Relaxed structures: LaNiGa

Films of LaNiGa with (11-20) faces were cut to different thicknesses. Each has the bulk's composition, and bare surfaces. The in-plane lattice was held at the bulk's, and all atoms relaxed.

LaNiGa (P63/mmc), relaxed in PBEsol:
{"group": "P6_3/mmc", "cell": {"a": 4.257, "c": 7.806}, "sites": [["Ga", "2d", "1/3", "2/3", 0.75], ["La", "2a", 0, 0, 0], ["Ni", "2c", "1/3", "2/3", 0.25]]}

The (11-20) surface of LaNiGa (P63/mmc), 4.3 Å film, relaxed in r2SCAN:
12
Lattice="8.108 0 0 0 7.3911 0 0 0 15.1258" pbc="T T F"
Ga 2.027 0.926 6.209
Ga 6.081 6.465 6.209
La 0 3.696 6.618
La 4.054 3.696 6.618
Ni 6.081 1.334 7.038
Ni 2.027 6.057 7.038
Ni 2.027 2.361 8.088
Ni 6.081 5.03 8.088
La 0 0 8.508
La 4.054 0 8.508
Ga 6.081 2.769 8.917
Ga 2.027 4.622 8.917

The (11-20) surface of LaNiGa (P63/mmc), 4.3 Å film, relaxed in PBEsol:
12
Lattice="7.8062 0 0 0 7.3729 0 0 0 15.1258" pbc="T T F"
Ga 1.952 0.92 6.196
Ga 5.855 6.452 6.196
La 0 3.686 6.637
La 3.903 3.686 6.637
Ni 5.855 1.364 6.986
Ni 1.952 6.009 6.986
Ni 1.952 2.322 8.139
Ni 5.855 5.051 8.139
La 0 0 8.489
La 3.903 0 8.489
Ga 5.855 2.766 8.929
Ga 1.952 4.607 8.929

The (11-20) surface of LaNiGa (P63/mmc), 6.4 Å film, relaxed in r2SCAN:
18
Lattice="8.108 0 0 0 7.3911 0 0 0 17.2515" pbc="T T F"
Ga 2.027 1.177 6.471
La 0 3.696 6.509
La 4.054 3.696 6.509
Ga 6.081 6.214 6.471
Ni 6.081 1.193 6.765
Ni 2.027 6.198 6.765
La 0 0 8.626
La 4.054 0 8.626
Ni 2.027 2.437 8.626
Ga 6.081 2.592 8.626
Ga 2.027 4.799 8.626
Ni 6.081 4.954 8.626
Ni 6.081 1.193 10.487
Ni 2.027 6.198 10.487
La 0 3.696 10.742
La 4.054 3.696 10.742
Ga 2.027 1.177 10.781
Ga 6.081 6.214 10.781

The (11-20) surface of LaNiGa (P63/mmc), 6.4 Å film, relaxed in PBEsol:
18
Lattice="7.8062 0 0 0 7.3729 0 0 0 17.2515" pbc="T T F"
Ga 1.952 1.139 6.434
Ga 5.855 6.234 6.434
La 0 3.686 6.517
La 3.903 3.686 6.517
Ni 5.855 1.231 6.745
Ni 1.952 6.142 6.745
La 0 0 8.626
La 3.903 0 8.626
Ni 1.952 2.412 8.626
Ga 5.855 2.591 8.626
Ga 1.952 4.781 8.626
Ni 5.855 4.961 8.626
Ni 5.855 1.231 10.506
Ni 1.952 6.142 10.506
La 0 3.686 10.734
La 3.903 3.686 10.734
Ga 1.952 1.139 10.818
Ga 5.855 6.234 10.818

The (11-20) surface of LaNiGa (P63/mmc), 8.5 Å film, relaxed in r2SCAN:
24
Lattice="8.108 0 0 0 7.3911 0 0 0 19.3773" pbc="T T F"
Ga 2.027 1.103 6.348
Ga 6.081 6.288 6.348
La 0 3.696 6.648
La 4.054 3.696 6.648
Ni 6.081 1.253 6.796
Ni 2.027 6.138 6.796
Ni 2.027 2.419 8.437
Ni 6.081 4.972 8.437
La 0 0 8.49
La 4.054 0 8.49
Ga 6.081 2.531 8.777
Ga 2.027 4.86 8.777
Ga 2.027 1.165 10.601
Ga 6.081 6.226 10.601
Ni 6.081 1.277 10.94
La 0 3.696 10.887
La 4.054 3.696 10.887
Ni 2.027 6.114 10.94
Ni 2.027 2.442 12.581
Ni 6.081 4.949 12.581
La 0 0 12.73
La 4.054 0 12.73
Ga 6.081 2.592 13.029
Ga 2.027 4.799 13.029

The (11-20) surface of LaNiGa (P63/mmc), 8.5 Å film, relaxed in PBEsol:
24
Lattice="7.8062 0 0 0 7.3729 0 0 0 19.3773" pbc="T T F"
Ga 1.952 1.077 6.316
Ga 5.855 6.296 6.316
La 0 3.686 6.654
La 3.903 3.686 6.654
Ni 5.855 1.283 6.782
Ni 1.952 6.09 6.782
Ni 1.952 2.411 8.448
Ni 5.855 4.962 8.448
La 0 0 8.484
La 3.903 0 8.484
Ga 5.855 2.523 8.786
Ga 1.952 4.85 8.786
Ga 1.952 1.163 10.591
Ga 5.855 6.21 10.591
Ni 5.855 1.276 10.929
La 0 3.686 10.893
La 3.903 3.686 10.893
Ni 1.952 6.097 10.929
Ni 1.952 2.404 12.596
Ni 5.855 4.969 12.596
La 0 0 12.723
La 3.903 0 12.723
Ga 5.855 2.61 13.061
Ga 1.952 4.763 13.061
